Relaxed structures: Al2NP

One point defect at a time was put into Al2NP: P-on-Al antisite (3-fold site); Al vacancy (4-fold site); Al interstitial. The perfect cell has 36 atoms. Its lattice was held, and the atoms relaxed.

A neutral P-on-Al antisite (3-fold site) in Al2NP (P3m1), 36-atom cell, spin-polarized, relaxed in PBE (Quantum ESPRESSO):
36
Lattice="-5.2335 -3.0215 -5.7948 5.2335 -3.0215 -5.7948 0 -6.0431 5.7948" pbc="T T T"
N 0 -8.256 -9.361
P 0 -6.524 -8.917
P 0 -6.161 -6.745
Al -1.722 -5.047 -5.581
Al 1.723 -5.047 -5.581
Al 0 -8.111 -5.526
N -1.701 -5.067 -3.674
N 1.702 -5.067 -3.674
N -3.512 -8.002 -3.606
N 0 -8.039 -3.639
N 3.513 -8.002 -3.606
N 0 -1.985 -3.599
Al 0 -6.061 -3.159
Al -1.83 -9.035 -3.139
Al 1.831 -9.035 -3.139
Al -3.404 -6.1 -3.135
Al 3.405 -6.1 -3.135
Al -1.676 -2.902 -3.141
Al 1.677 -2.902 -3.141
P -1.713 -9.07 -0.784
P 1.714 -9.07 -0.784
P -3.471 -6.053 -0.788
P 3.472 -6.053 -0.788
P 0 -6.035 -0.775
P -1.744 -3.048 -0.759
P 1.745 -3.048 -0.759
Al -3.416 -8.041 0.331
Al 0 -8.031 0.293
Al 3.417 -8.041 0.331
Al -1.74 -5.059 0.291
Al 1.741 -5.059 0.291
Al 0 -2.028 0.274
N -3.03 -7.769 2.105
N 3.031 -7.769 2.105
Al 0 -6.014 2.723
P 0 -6.003 5.136

A neutral Al vacancy (4-fold site) in Al2NP (P3m1), 36-atom cell, spin-polarized, relaxed in PBE (Quantum ESPRESSO):
{"group": "R3m", "cell": {"a": 10.467, "c": 17.384}, "sites": [["Al", "3a", 0, 0, 0.0964], ["Al", "3a", 0, 0, 0.7646], ["Al", "9b", 0.2092, 0.1046, 0.2908], ["Al", "9b", 0.2213, 0.1107, 0.624], ["Al", "9b", 0.2214, 0.4427, 0.6283], ["Al", "18c", 0.0001, 0.3227, 0.4291], ["N", "3a", 0, 0, 0.3074], ["N", "3a", 0, 0, 0.6561], ["N", "3a", 0, 0, 0.9867], ["N", "18c", 0.002, 0.3378, 0.9862], ["P", "9b", 0.1711, 0.0856, 0.4861], ["P", "9b", 0.2202, 0.4405, 0.8186], ["P", "9b", 0.2208, 0.4416, 0.4914]]}

A neutral Al interstitial in Al2NP (P3m1), 36-atom cell, spin-polarized, relaxed in PBE (Quantum ESPRESSO):
37
Lattice="-5.2335 -3.0215 -5.7948 5.2335 -3.0215 -5.7948 0 -6.0431 5.7948" pbc="T T T"
N 0.013 -8.107 -9.41
Al -0.154 -6.182 -8.977
Al 1.744 -4.767 -7.596
P 0.037 -5.895 -6.525
Al -0.014 -7.95 -5.495
Al -1.804 -5.005 -5.531
Al 1.744 -4.829 -4.892
N -1.722 -10.926 -3.623
N -3.489 -8.015 -3.6
N -0.223 -7.969 -3.62
N -1.758 -5.086 -3.616
N 1.744 -6.109 -3.542
N -3.489 -2.411 -3.527
Al 1.744 -2.731 -3.253
Al 1.744 -7.956 -3.183
Al -1.591 -3.161 -3.182
Al -1.773 -9.001 -3.117
Al -3.489 -6.059 -3.075
Al -0.167 -6.105 -3.065
Al 3.656 -6.105 -3.065
P 1.744 -8.718 -0.992
P 1.744 -3.021 -0.851
P -1.787 -9.012 -0.704
P -0.033 -5.949 -0.734
P 3.522 -5.949 -0.734
P -1.781 -2.874 -0.73
P -3.489 -6.001 -0.623
Al -0.041 -7.988 0.272
Al 3.53 -7.988 0.272
Al 1.744 -4.989 0.278
Al -1.731 -4.929 0.3
Al 0.059 -1.984 0.263
Al -3.489 -8.025 0.43
N -0.023 -7.904 2.172
N -1.521 -4.947 2.174
Al 0.028 -5.98 2.678
P 0.043 -5.99 5.09
